Trigonal Y2Ni3AsCl from first principles

This crystal was built from Y2Ni3PCl (R3m; itself made from Ni3In2S2 by substitution) by replacing P by As.

Structure relaxed by PBE in the program VASP. Relaxed separately: the machine-learned potential MACE-MPA-0.

Computing times, on virtual CPUs of a shared server
Method | k-points | One run
PBE (VASP) | 9×9×9 | 4.7 min on 1 CPU
MACE-MPA-0 | n/a | under 1 s on 1 CPU
One run is the wall time to compute the 7-atom cell from scratch, at fixed geometry with those k-points, plus any analysis of its bands, orbitals and charges, which differs between methods.

The density of states is a broadened average over interpolated bands, and can be 20% or more from the value at the Fermi level itself. The properties listed below are for a state with no moment on Ni.

The crystal is trigonal (R3m). Its primitive cell in extended XYZ format, in Å:
7
Lattice="-4.9018 2.7227 1.5719 -4.9018 0 -3.1439 -4.9018 -2.7227 1.5719" pbc="T T T"
As -10.546 0 0
Cl -4.223 0 0
Ni -2.427 -1.325 0.765
Ni -2.427 0 -1.53
Ni -2.427 1.325 0.765
Y -7.358 0 0
Y -0.002 0 0

Property | Method and value
Formation energy (eV/atom) | PBE gives −0.575, MACE-MPA-0 gives −0.621
Volume per atom (Å³) | PBE gives 17.98, MACE-MPA-0 gives 17.96
Bulk modulus (GPa) | MACE-MPA-0 gives 71
Density of states at E_F (states/eV per atom) | PBE gives 0.58

It has no band gap in PBE, and the states at the Fermi level are mainly Ni d and Y d.

At 0 K, MACE-MPA-0 finds a vibration that is very soft or unstable.